Relaxed structures: BaMg2Zn2Si3

In BaMg2Zn2Si3, one Ba atom in 4 was replaced by Y or Cs. All runs used one cell of 32 atoms, in which the atoms and the lattice relaxed.

BaMg2Zn2Si3 (P-4m2), relaxed in PBEsol:
{"group": "P-4m2", "cell": {"a": 4.453, "c": 8.155}, "sites": [["Ba", "1a", 0, 0, 0], ["Mg", "2g", 0, 0.5, 0.3271], ["Si", "1d", 0, 0, 0.5], ["Si", "2f", 0.5, 0.5, 0.1475], ["Zn", "2g", 0, 0.5, 0.6869]]}

Y substituting for Ba in BaMg2Zn2Si3 (P-4m2), 1 in 4, relaxed in PBEsol:
{"group": "I-4m2", "cell": {"a": 8.81, "c": 16.259}, "sites": [["Ba", "2b", 0, 0, 0.5], ["Ba", "4f", 0, 0.5, 0.0006], ["Mg", "8i", 0, 0.2454, 0.1654], ["Mg", "8i", 0, 0.2549, 0.6613], ["Si", "2c", 0, 0.5, 0.25], ["Si", "2d", 0, 0.5, 0.75], ["Si", "4e", 0, 0, 0.2572], ["Si", "16j", 0.2436, 0.2442, 0.9271], ["Y", "2a", 0, 0, 0], ["Zn", "8i", 0, 0.2431, 0.8427], ["Zn", "8i", 0, 0.2559, 0.3445]]}

Cs substituting for Ba in BaMg2Zn2Si3 (P-4m2), 1 in 4, relaxed in PBEsol:
{"group": "I-4m2", "cell": {"a": 8.954, "c": 16.314}, "sites": [["Ba", "2b", 0, 0, 0.5], ["Ba", "4f", 0, 0.5, 0.5004], ["Cs", "2a", 0, 0, 0], ["Mg", "8i", 0, 0.2488, 0.6644], ["Mg", "8i", 0, 0.2492, 0.1618], ["Si", "2c", 0, 0.5, 0.25], ["Si", "2d", 0, 0.5, 0.75], ["Si", "4e", 0, 0, 0.2484], ["Si", "16j", 0.2473, 0.2473, 0.5737], ["Zn", "8i", 0, 0.2477, 0.343], ["Zn", "8i", 0, 0.2499, 0.8438]]}
